Tetragonal MnNiZn6 from first principles

The starting structure is a calculated one from the Alexandria database (agm005787140).

PBEsol: plane-wave DFT (Quantum ESPRESSO), gave the structure
PET-OMat-S: machine-learned potential, relaxed for itself
r2SCAN: meta-GGA DFT (VASP), at the PBEsol geometry

Computing times, on virtual CPUs of a shared Intel Xeon server
Method | k-points | One run
PBEsol (Quantum ESPRESSO) | 7×7×10 | 3.4 min on 8 CPUs
r2SCAN (VASP) | 7×7×10 | not given
OFR2 (VASP) | 7×7×10 | not given
PET-OMat-S | n/a | under 1 s on 1 CPU
PBEsol+DMFT (w2dynamics) | 10×6×6 | not given
One run is the wall time to compute the 8-atom cell from scratch, at fixed geometry with those k-points, plus any analysis of its bands, orbitals and charges, which differs between methods. DMFT's k-points and times are for primitive cells, which can have fewer atoms, and one run covers its bands and all the iterations of its loop.

The formation energy's elemental references include antiferromagnetic fcc Mn. The density of states is a broadened average over interpolated bands, and can be 20% or more from the value at the Fermi level itself. Bulk MnNiZn6 was computed with parallel spins. At its relaxed geometry under PBEsol, one antiparallel start ends within 15 meV per magnetic atom, so the true order is left open.

Property | PBEsol | PET-OMat-S | r2SCAN
Formation energy (eV/atom) | −0.088 | −0.101 | n/a
Spin moment per atom (μB) | 0.35 | n/a | 0.40
Volume per atom (Å³) | 12.73 | 13.30 | n/a
Bulk modulus (GPa) | n/a | 57 | n/a
Density of states within 0.4 eV of E_F (states/eV per atom) | 0.39 | n/a | 0.32

It has no band gap in PBEsol, and the states at the Fermi level are mainly Mn d and Zn p. Dynamical mean-field theory (PBEsol+DMFT in w2dynamics; U = 6 eV and J = 0.76 eV on Mn d; U = 8.5 eV and J = 0.93 eV on Ni d) describes the paramagnet at 600 K. Such results depend on U and J. The paramagnet is a bad metal, in which d electrons of Mn scatter too strongly to form quasiparticles, so it has no mass enhancement. It has unscreened d moments of up to 2.5 μB.

At 0 K, PET-OMat-S finds no imaginary vibration in a supercell of 64 atoms.

The crystal is tetragonal (P4/mmm). Its primitive cell in extended XYZ format, in Å:
8
Lattice="5.2451 0 0 0 5.2451 0 0 0 3.703" pbc="T T T"
Mn 0 0 0
Ni 2.623 2.623 0
Zn 0 2.623 0
Zn 2.623 0 0
Zn 1.33 1.33 1.851
Zn 3.915 3.915 1.851
Zn 3.915 1.33 1.851
Zn 1.33 3.915 1.851